Relaxed structures: LaYTa2O8

One point defect at a time was put into LaYTa2O8: Y-on-Ta antisite (site 1 of 2); Cu interstitial. The perfect cell has 24 atoms. Its lattice was held, and the atoms relaxed.

A neutral Y-on-Ta antisite (site 1 of 2) in LaYTa2O8 (C2), 24-atom cell, spin-polarized, relaxed in r2SCAN (our DFT code):
24
Lattice="0.2639 -5.6087 3.9235 0.2639 5.6087 3.9235 -7.1138 0 -0.043" pbc="T T T"
O -6.856 -0.396 1.749
O -0.256 2.274 1.695
Ta -1.719 1.139 1.919
O -3.478 -0.11 1.967
Y -5.259 1.402 1.977
O -3.026 2.473 2.094
O -5.493 3.269 3.424
O -1.797 -2.646 3.559
O -5.173 -5.245 3.749
O -1.467 0.396 3.693
La 0.264 -1.526 3.924
Y -3.293 -1.065 3.902
La -3.293 4.198 3.902
Ta 0.264 4.5 3.924
O -1.413 -5.245 4.055
O -5.119 0.396 4.112
O -4.789 -2.646 4.245
O -1.093 3.269 4.38
O -3.56 2.473 5.71
O -3.108 -0.11 5.837
Y -1.327 1.402 5.827
Ta -4.867 1.139 5.885
O 0.27 -0.396 6.055
O -6.33 2.274 6.109

A neutral Y-on-Ta antisite (site 1 of 2) in LaYTa2O8 (C2), 24-atom cell, spin-polarized, relaxed in PBEsol (Quantum ESPRESSO):
24
Lattice="0.2602 -5.5618 3.9179 0.2602 5.5618 3.9179 -7.0533 0 -0.0403" pbc="T T T"
O -0.273 2.294 1.735
O -6.864 -0.337 1.765
Ta -1.702 1.092 1.931
O -3.447 -0.133 1.962
Y -5.209 1.44 1.971
O -3.037 2.422 2.147
O -1.738 -2.583 3.497
O -5.451 3.225 3.455
O -1.463 0.393 3.716
O -5.129 -5.234 3.765
La 0.26 -1.543 3.918
Y -3.266 -1.137 3.898
La -3.266 4.143 3.898
Ta 0.26 4.503 3.918
O -1.404 -5.234 4.03
O -5.07 0.393 4.079
O -4.795 -2.583 4.299
O -1.082 3.225 4.341
O -3.496 2.422 5.649
O -3.086 -0.133 5.834
Y -1.324 1.44 5.825
Ta -4.831 1.092 5.865
O 0.331 -0.337 6.031
O -6.26 2.294 6.061

A neutral Y-on-Ta antisite (site 1 of 2) in LaYTa2O8 (C2), 24-atom cell, spin-polarized, relaxed in PBE (our DFT code):
24
Lattice="0.2576 -5.6616 3.9416 0.2576 5.6616 3.9416 -7.1519 0 -0.0293" pbc="T T T"
O -0.277 2.279 1.743
O -6.86 -0.396 1.77
O -3.52 -0.127 1.99
Ta -1.763 1.152 1.964
Y -5.29 1.46 1.983
O -3.088 2.468 2.192
O -1.769 -2.619 3.519
O -5.537 3.308 3.475
O -5.198 -5.308 3.749
O -1.48 0.402 3.72
La 0.258 -1.571 3.942
Y -3.318 -1.161 3.927
La -3.318 4.249 3.927
Ta 0.258 4.566 3.942
O -1.438 -5.308 4.105
O -5.156 0.402 4.134
O -4.867 -2.619 4.335
O -1.1 3.308 4.379
O -3.549 2.468 5.662
O -3.117 -0.127 5.864
Ta -4.874 1.152 5.89
Y -1.346 1.46 5.871
O 0.224 -0.396 6.084
O -6.36 2.279 6.111

A neutral Cu interstitial in LaYTa2O8 (C2), 24-atom cell, spin-polarized, relaxed in r2SCAN (our DFT code):
25
Lattice="0.2639 -5.6087 3.9235 0.2639 5.6087 3.9235 -7.1138 0 -0.043" pbc="T T T"
O -6.827 -0.309 1.674
Y -5.052 1.451 1.744
Ta -1.534 1.066 1.93
O -3.391 -0.376 2
O -2.937 2.251 2.191
O -1.897 -2.392 3.409
O -5.445 3.321 3.352
O -5.044 -5.241 3.634
O -1.591 0.266 3.731
La -6.784 -1.498 3.802
Ta -3.227 -1.114 3.824
Cu -6.784 1.916 3.802
La -3.227 4.086 3.824
Ta -6.784 4.632 3.802
O -4.863 0.266 3.917
O -1.41 -5.241 4.014
O -4.557 -2.392 4.239
O -1.009 3.321 4.296
O 0.088 -3.3 5.46
O -3.517 2.251 5.457
O -3.063 -0.376 5.648
Ta -4.92 1.066 5.718
Y -1.403 1.451 5.904
O 0.373 -0.309 5.974
O -6.278 2.308 6.111

A neutral Cu interstitial in LaYTa2O8 (C2), 24-atom cell, spin-polarized, relaxed in PBEsol (Quantum ESPRESSO):
25
Lattice="0.2602 -5.5618 3.9179 0.2602 5.5618 3.9179 -7.0533 0 -0.0403" pbc="T T T"
O -6.777 -0.307 1.693
Y -5.003 1.45 1.74
Ta -1.516 1.039 1.933
O -3.326 -0.352 1.988
O -2.908 2.257 2.193
O -5.389 3.271 3.329
O -1.875 -2.382 3.41
O -5.01 -5.207 3.649
La -6.728 -1.493 3.8
Ta -3.201 -1.093 3.82
O -1.564 0.266 3.762
Cu -6.728 1.884 3.8
La -3.201 4.049 3.82
Ta -6.728 4.594 3.8
O -4.838 0.266 3.877
O -1.393 -5.207 3.99
O -4.527 -2.382 4.229
O -1.013 3.271 4.311
O 0.102 -3.266 5.449
O -3.494 2.257 5.446
O -3.077 -0.352 5.651
Ta -4.886 1.039 5.707
O 0.375 -0.307 5.947
Y -1.399 1.45 5.9
O -6.244 2.296 6.109

A neutral Cu interstitial in LaYTa2O8 (C2), 24-atom cell, spin-polarized, relaxed in PBE (our DFT code):
25
Lattice="0.2576 -5.6616 3.9416 0.2576 5.6616 3.9416 -7.1519 0 -0.0293" pbc="T T T"
O -6.857 -0.311 1.698
Y -5.078 1.464 1.754
Ta -1.542 1.079 1.943
O -3.432 -0.384 2.014
O -2.959 2.262 2.22
O -1.915 -2.41 3.424
O -5.477 3.364 3.381
O -5.066 -5.289 3.661
O -1.589 0.26 3.749
La -6.828 -1.514 3.834
Ta -3.252 -1.124 3.848
Cu -6.828 1.94 3.834
La -3.252 4.125 3.848
Ta -6.828 4.677 3.834
O -4.915 0.26 3.948
O -1.438 -5.289 4.036
O -4.589 -2.41 4.272
O -1.027 3.364 4.316
O 0.08 -3.335 5.469
O -3.545 2.262 5.477
O -3.072 -0.384 5.683
Ta -4.962 1.079 5.754
Y -1.426 1.464 5.943
O 0.354 -0.311 5.999
O -6.327 2.327 6.17
